Relaxed structures: Co3Ni2Cu5

The amount of Fe in Co3Ni2Cu5 was varied, by putting it in place of one Cu atom (site 1 of 5) in cells of 40 and 10 atoms. In each cell the atoms and the lattice relaxed.

Co3Ni2Cu5 (P3m1), spin-polarized, relaxed in OFR2 (VASP):
{"group": "P3m1", "cell": {"a": 2.477, "c": 20.432}, "sites": [["Co", "1b", "1/3", "2/3", 0.8459], ["Co", "1c", "2/3", "1/3", 0.3506], ["Co", "1c", "2/3", "1/3", 0.7524], ["Cu", "1b", "1/3", "2/3", 0.0507], ["Cu", "1b", "1/3", "2/3", 0.6501], ["Cu", "1c", "2/3", "1/3", 0.1532], ["Cu", "1c", "2/3", "1/3", 0.5478], ["Cu", "1c", "2/3", "1/3", 0.9483], ["Ni", "1b", "1/3", "2/3", 0.2543], ["Ni", "1b", "1/3", "2/3", 0.4467]]}

Fe substituting for Cu (site 1 of 5) in Co3Ni2Cu5 (P3m1), 5% Fe, spin-polarized, relaxed in r2SCAN (our DFT code):
{"group": "P3m1", "cell": {"a": 4.983, "c": 20.581}, "sites": [["Co", "1a", 0, 0, 0.8459], ["Co", "1c", "2/3", "1/3", 0.351], ["Co", "1c", "2/3", "1/3", 0.752], ["Co", "3d", 0.1667, 0.3334, 0.7522], ["Co", "3d", 0.1667, 0.3334, 0.3505], ["Co", "3d", 0.5001, 0.0003, 0.8458], ["Cu", "1a", 0, 0, 0.6496], ["Cu", "1c", "2/3", "1/3", 0.1528], ["Cu", "1c", "2/3", "1/3", 0.5477], ["Cu", "1c", "2/3", "1/3", 0.9489], ["Cu", "3d", 0, 0.5, 0.6496], ["Cu", "3d", 0.0011, 0.5005, 0.0508], ["Cu", "3d", 0.1665, 0.333, 0.9481], ["Cu", "3d", 0.1667, 0.3333, 0.5477], ["Cu", "3d", 0.1669, 0.3337, 0.1538], ["Fe", "1a", 0, 0, 0.0514], ["Ni", "1a", 0, 0, 0.2544], ["Ni", "1a", 0, 0, 0.4469], ["Ni", "3d", 0, 0.5, 0.4469], ["Ni", "3d", 0.5004, 0.0007, 0.2544]]}

Fe substituting for Cu (site 1 of 5) in Co3Ni2Cu5 (P3m1), 5% Fe, spin-polarized, relaxed in PBEsol (our DFT code):
{"group": "P3m1", "cell": {"a": 4.958, "c": 20.406}, "sites": [["Co", "1a", 0, 0, 0.8461], ["Co", "1c", "2/3", "1/3", 0.3508], ["Co", "1c", "2/3", "1/3", 0.7522], ["Co", "3d", 0.1667, 0.3334, 0.7525], ["Co", "3d", 0.1669, 0.3338, 0.3504], ["Co", "3d", 0.5001, 0.0002, 0.8458], ["Cu", "1a", 0, 0, 0.6502], ["Cu", "1c", "2/3", "1/3", 0.1531], ["Cu", "1c", "2/3", "1/3", 0.5477], ["Cu", "1c", "2/3", "1/3", 0.9481], ["Cu", "3d", 0.0001, 0.5, 0.6502], ["Cu", "3d", 0.0011, 0.5005, 0.0507], ["Cu", "3d", 0.1662, 0.3324, 0.948], ["Cu", "3d", 0.1665, 0.333, 0.1535], ["Cu", "3d", 0.1667, 0.3334, 0.5477], ["Fe", "1a", 0, 0, 0.0512], ["Ni", "1a", 0, 0, 0.2545], ["Ni", "1a", 0, 0, 0.4466], ["Ni", "3d", 0.5, 0, 0.4466], ["Ni", "3d", 0.5002, 0.0004, 0.2545]]}

Fe substituting for Cu (site 1 of 5) in Co3Ni2Cu5 (P3m1), 20% Fe, spin-polarized, relaxed in r2SCAN (our DFT code):
10
Lattice="2.4925 0 0 -1.2463 2.1586 0 0 0 20.668" pbc="T T T"
Fe 0 1.439 1.054
Cu 1.246 0.72 3.193
Ni 0 1.439 5.276
Co 1.246 0.72 7.262
Ni 0 1.439 9.249
Cu 1.246 0.72 11.326
Cu 0 1.439 13.418
Co 1.246 0.72 15.529
Co 0 1.439 17.46
Cu 1.246 0.72 19.574

Fe substituting for Cu (site 1 of 5) in Co3Ni2Cu5 (P3m1), 20% Fe, spin-polarized, relaxed in PBEsol (our DFT code):
10
Lattice="2.4707 0 0 -1.2353 2.1397 0 0 0 20.4701" pbc="T T T"
Fe 0 1.426 1.04
Cu 1.235 0.713 3.141
Ni 0 1.426 5.215
Co 1.235 0.713 7.184
Ni 0 1.426 9.148
Cu 1.235 0.713 11.215
Cu 0 1.426 13.305
Co 1.235 0.713 15.394
Co 0 1.426 17.307
Cu 1.235 0.713 19.402

Fe substituting for Cu (site 1 of 5) in Co3Ni2Cu5 (P3m1), 20% Fe, spin-polarized, relaxed in OFR2 (VASP):
10
Lattice="2.4712 0 0 -1.2356 2.1401 0 0 0 20.5215" pbc="T T T"
Fe 0 1.427 1.042
Cu 1.236 0.713 3.157
Ni 0 1.427 5.234
Co 1.236 0.713 7.207
Ni 0 1.427 9.175
Cu 1.236 0.713 11.245
Cu 0 1.427 13.337
Co 1.236 0.713 15.428
Co 0 1.427 17.342
Cu 1.236 0.713 19.441
